Computed properties of Li6Zn5Sn (Immm)

This crystal was built from Ca6Zn5Sn (Immm) by replacing Ca by Li.

Method
The DFT code relaxed the cell in PBEsol, with the DFT code's soft PAW datasets, plane waves to 420 eV, Gaussian smearing of 0.1 eV. A copy was also relaxed with the hybrid HSE06 and r2SCAN.

Computing times, on virtual CPUs of a shared Intel Xeon server
Method | k-points | One run
PBEsol | 6×6×6 | 54 s on 1 CPU
r2SCAN | 6×6×6 | 49 s on 1 CPU
HSE06 | 6×6×6 | 2.4 min on 6 CPUs
One run is the wall time to compute the 12-atom cell from scratch, at fixed geometry with those k-points, plus any analysis of its bands, orbitals and charges, which differs between methods.

A machine-learned potential finds that this structure, once disturbed, distorts and gains at least 19 meV per atom. HSE06 tends to make a metal's bands too wide and its moments too large, so a GGA is often nearer to measurement. The density of states is a broadened average over interpolated bands, and can be 20% or more from the value at the Fermi level itself.

Structure
The crystal is orthorhombic (Immm). Its primitive cell in POSCAR format:
Li6Zn5Sn
1.0
-4.2579 0 0
0 6.6023 0
2.129 -3.3011 -6.3478
Li Zn Sn
6 5 1
Direct
0 0.2336 0
0 0.7664 0
0.6706 0.9291 0.3412
0.3294 0.0709 0.6588
0.6706 0.4121 0.3412
0.3294 0.5879 0.6588
0.5 0 0
0.8329 0.8329 0.6658
0.1671 0.1671 0.3342
0.1651 0.6651 0.3302
0.8349 0.3349 0.6698
0.5 0.5 0

Properties
Formation energy (eV/atom): PBEsol gives −0.177, HSE06 gives −0.183, r2SCAN gives −0.169
Volume per atom (Å³): PBEsol gives 14.87, HSE06 gives 15.69, r2SCAN gives 15.22
Bulk modulus (GPa): PBEsol gives 39, r2SCAN gives 38
Density of states within 0.4 eV of E_F (states/eV per atom): PBEsol gives 0.26, HSE06 gives 0.23, r2SCAN gives 0.25
Shear modulus (GPa): PBEsol gives 28, r2SCAN gives 27
Debye temperature from elasticity (K): PBEsol gives 332, r2SCAN gives 329

It has no band gap in PBEsol. It has none in HSE06 either. The machine-learned potential PET-MAD-S 1.6 has no result, as it relaxes the crystal to another structure.

Stability
At 0 K, r2SCAN finds no imaginary vibration at the zone centre.